Relaxed structures: Zr2TaNbGe2

Biaxial strain was applied to Zr2TaNbGe2 in the (001) plane. Positive strain is tensile. Indices refer to the conventional cell of the ordered crystal (Immm). On the tetragonal axes of the simpler crystal in which Nb and Ta aren't told apart, (001) is of the type {001}. The atoms and the rest of the lattice relaxed, so that the only stress is the imposed one.

Zr2TaNbGe2 (Immm), relaxed in PBEsol (VASP):
{"group": "Immm", "cell": {"a": 3.822, "b": 3.85, "c": 14.812}, "sites": [["Ge", "4i", 0, 0, 0.1349], ["Nb", "2d", 0, 0.5, 0], ["Ta", "2b", 0, 0.5, 0.5], ["Zr", "4i", 0, 0, 0.3231]]}

Zr2TaNbGe2 (Immm), -2.4% biaxial strain in the (001) plane, relaxed in r2SCAN (VASP):
{"group": "Immm", "cell": {"a": 3.754, "b": 3.799, "c": 15.122}, "sites": [["Ge", "4i", 0, 0, 0.1341], ["Nb", "2d", 0, 0.5, 0], ["Ta", "2b", 0, 0.5, 0.5], ["Zr", "4i", 0, 0, 0.3208]]}

Zr2TaNbGe2 (Immm), -2.4% biaxial strain in the (001) plane, relaxed in PBEsol (VASP):
{"group": "Immm", "cell": {"a": 3.73, "b": 3.758, "c": 15.007}, "sites": [["Ge", "4i", 0, 0, 0.1345], ["Nb", "2d", 0, 0.5, 0], ["Ta", "2b", 0, 0.5, 0.5], ["Zr", "4i", 0, 0, 0.3205]]}

Zr2TaNbGe2 (Immm), -1.2% biaxial strain in the (001) plane, relaxed in r2SCAN (VASP):
{"group": "Immm", "cell": {"a": 3.8, "b": 3.845, "c": 15.023}, "sites": [["Ge", "4i", 0, 0, 0.1343], ["Nb", "2d", 0, 0.5, 0], ["Ta", "2b", 0, 0.5, 0.5], ["Zr", "4i", 0, 0, 0.322]]}

Zr2TaNbGe2 (Immm), -1.2% biaxial strain in the (001) plane, relaxed in PBEsol (VASP):
{"group": "Immm", "cell": {"a": 3.776, "b": 3.804, "c": 14.907}, "sites": [["Ge", "4i", 0, 0, 0.1347], ["Nb", "2d", 0, 0.5, 0], ["Ta", "2b", 0, 0.5, 0.5], ["Zr", "4i", 0, 0, 0.3218]]}

Zr2TaNbGe2 (Immm), +1.2% biaxial strain in the (001) plane, relaxed in r2SCAN (VASP):
{"group": "Immm", "cell": {"a": 3.893, "b": 3.939, "c": 14.833}, "sites": [["Ge", "4i", 0, 0, 0.1346], ["Nb", "2d", 0, 0.5, 0], ["Ta", "2b", 0, 0.5, 0.5], ["Zr", "4i", 0, 0, 0.3244]]}

Zr2TaNbGe2 (Immm), +1.2% biaxial strain in the (001) plane, relaxed in PBEsol (VASP):
{"group": "Immm", "cell": {"a": 3.868, "b": 3.896, "c": 14.718}, "sites": [["Ge", "4i", 0, 0, 0.1349], ["Nb", "2d", 0, 0.5, 0], ["Ta", "2b", 0, 0.5, 0.5], ["Zr", "4i", 0, 0, 0.3243]]}

Zr2TaNbGe2 (Immm), +2.4% biaxial strain in the (001) plane, relaxed in r2SCAN (VASP):
{"group": "Immm", "cell": {"a": 3.939, "b": 3.985, "c": 14.738}, "sites": [["Ge", "4i", 0, 0, 0.1347], ["Nb", "2d", 0, 0.5, 0], ["Ta", "2b", 0, 0.5, 0.5], ["Zr", "4i", 0, 0, 0.3257]]}

Zr2TaNbGe2 (Immm), +2.4% biaxial strain in the (001) plane, relaxed in PBEsol (VASP):
{"group": "Immm", "cell": {"a": 3.914, "b": 3.942, "c": 14.626}, "sites": [["Ge", "4i", 0, 0, 0.1349], ["Nb", "2d", 0, 0.5, 0], ["Ta", "2b", 0, 0.5, 0.5], ["Zr", "4i", 0, 0, 0.3255]]}

Zr2TaNbGe2 (Immm), +2.4% biaxial strain in the (001) plane, other dimensions held, relaxed in r2SCAN (VASP):
{"group": "Immm", "cell": {"a": 3.939, "b": 3.985, "c": 14.929}, "sites": [["Ge", "4i", 0, 0, 0.1343], ["Nb", "2d", 0, 0.5, 0], ["Ta", "2b", 0, 0.5, 0.5], ["Zr", "4i", 0, 0, 0.3252]]}

Zr2TaNbGe2 (Immm), +2.4% biaxial strain in the (001) plane, other dimensions held, relaxed in PBEsol (VASP):
{"group": "Immm", "cell": {"a": 3.914, "b": 3.942, "c": 14.812}, "sites": [["Ge", "4i", 0, 0, 0.1345], ["Nb", "2d", 0, 0.5, 0], ["Ta", "2b", 0, 0.5, 0.5], ["Zr", "4i", 0, 0, 0.3249]]}
